Relaxed structures: Ga3As2Sb

Films of Ga3As2Sb with (11-20) faces were cut to different thicknesses. Each has the bulk's composition, and bare surfaces. Indices refer to the conventional cell of the ordered crystal (P3m1). On the cubic axes of the simpler crystal in which As and Sb aren't told apart, (11-20) is of the type {110}. The in-plane lattice was held at the bulk's, and all atoms relaxed.

The (11-20) surface of Ga3As2Sb (P3m1), 8.2 Å film, relaxed in PBEsol (GPAW):
24
Lattice="10.1127 0 0 0 7.1484 0 0 0 19.1695" pbc="T T F"
Sb 0.015 3.524 5.99
As 3.412 1.18 6.346
As 6.642 5.948 6.321
Ga 9.009 5.709 6.898
Ga 2.453 3.343 7.028
Ga 5.729 0.954 7.082
Ga 9.266 2.563 8.321
Ga 2.72 0.115 8.478
Ga 5.996 4.886 8.467
Sb 0.071 0.118 8.622
As 6.799 2.517 8.622
As 3.508 4.885 8.623
As 3.508 1.311 10.546
Sb 0.071 3.692 10.547
As 6.799 6.092 10.548
Ga 5.996 1.312 10.702
Ga 2.72 3.689 10.692
Ga 9.266 6.137 10.849
Ga 5.729 4.528 12.087
Ga 2.453 6.917 12.142
Ga 9.009 2.135 12.272
As 6.642 2.373 12.849
As 3.412 4.754 12.823
Sb 0.015 7.098 13.18
